Relaxed structures: TiNi2Si6

In TiNi2Si6, every Ni atom was replaced by Co or Pt. Each began in the structure of TiNi2Si6, and the atoms and the lattice relaxed within its symmetry.

TiNi2Si6 (P-3m1), relaxed in PBEsol (VASP):
{"group": "P-3m1", "cell": {"a": 3.686, "c": 10.689}, "sites": [["Ni", "2d", "1/3", "2/3", 0.1491], ["Si", "2c", 0, 0, 0.2451], ["Si", "2d", "1/3", "2/3", 0.3635], ["Si", "2d", "1/3", "2/3", 0.9323], ["Ti", "1b", 0, 0, 0.5]]}

TiNi2Si6 (P-3m1), relaxed in OFR2 (VASP):
{"group": "P-3m1", "cell": {"a": 3.692, "c": 10.686}, "sites": [["Ni", "2d", "1/3", "2/3", 0.1488], ["Si", "2c", 0, 0, 0.2447], ["Si", "2d", "1/3", "2/3", 0.3626], ["Si", "2d", "1/3", "2/3", 0.9326], ["Ti", "1b", 0, 0, 0.5]]}

TiCo2Si6 (P-3m1), relaxed in PBEsol (VASP):
{"group": "P-3m1", "cell": {"a": 3.634, "c": 10.828}, "sites": [["Co", "2d", "1/3", "2/3", 0.1492], ["Si", "2c", 0, 0, 0.237], ["Si", "2d", "1/3", "2/3", 0.3573], ["Si", "2d", "1/3", "2/3", 0.9351], ["Ti", "1b", 0, 0, 0.5]]}

TiCo2Si6 (P-3m1), relaxed in OFR2 (VASP):
{"group": "P-3m1", "cell": {"a": 3.642, "c": 10.813}, "sites": [["Co", "2d", "1/3", "2/3", 0.1491], ["Si", "2c", 0, 0, 0.2365], ["Si", "2d", "1/3", "2/3", 0.3568], ["Si", "2d", "1/3", "2/3", 0.9352], ["Ti", "1b", 0, 0, 0.5]]}

TiPt2Si6 (P-3m1), relaxed in PBEsol (VASP):
{"group": "P-3m1", "cell": {"a": 3.833, "c": 11.281}, "sites": [["Pt", "2d", "1/3", "2/3", 0.1557], ["Si", "2c", 0, 0, 0.2682], ["Si", "2d", "1/3", "2/3", 0.3765], ["Si", "2d", "1/3", "2/3", 0.9342], ["Ti", "1b", 0, 0, 0.5]]}

TiPt2Si6 (P-3m1), relaxed in OFR2 (VASP):
{"group": "P-3m1", "cell": {"a": 3.835, "c": 11.318}, "sites": [["Pt", "2d", "1/3", "2/3", 0.1556], ["Si", "2c", 0, 0, 0.2689], ["Si", "2d", "1/3", "2/3", 0.3754], ["Si", "2d", "1/3", "2/3", 0.9353], ["Ti", "1b", 0, 0, 0.5]]}

TiPt2Si6 (P-3m1), held on the lattice of TiNi2Si6, relaxed in r2SCAN (VASP):
{"group": "P-3m1", "cell": {"a": 3.696, "c": 10.7}, "sites": [["Pt", "2d", "1/3", "2/3", 0.1573], ["Si", "2c", 0, 0, 0.2708], ["Si", "2d", "1/3", "2/3", 0.3813], ["Si", "2d", "1/3", "2/3", 0.9346], ["Ti", "1b", 0, 0, 0.5]]}

TiPt2Si6 (P-3m1), held on the lattice of TiNi2Si6, relaxed in PBEsol (VASP):
{"group": "P-3m1", "cell": {"a": 3.687, "c": 10.688}, "sites": [["Pt", "2d", "1/3", "2/3", 0.1581], ["Si", "2c", 0, 0, 0.2709], ["Si", "2d", "1/3", "2/3", 0.3833], ["Si", "2d", "1/3", "2/3", 0.9343], ["Ti", "1b", 0, 0, 0.5]]}

TiPt2Si6 (P-3m1), held on the lattice of TiNi2Si6, relaxed in OFR2 (VASP):
{"group": "P-3m1", "cell": {"a": 3.692, "c": 10.687}, "sites": [["Pt", "2d", "1/3", "2/3", 0.1578], ["Si", "2c", 0, 0, 0.271], ["Si", "2d", "1/3", "2/3", 0.3824], ["Si", "2d", "1/3", "2/3", 0.9346], ["Ti", "1b", 0, 0, 0.5]]}
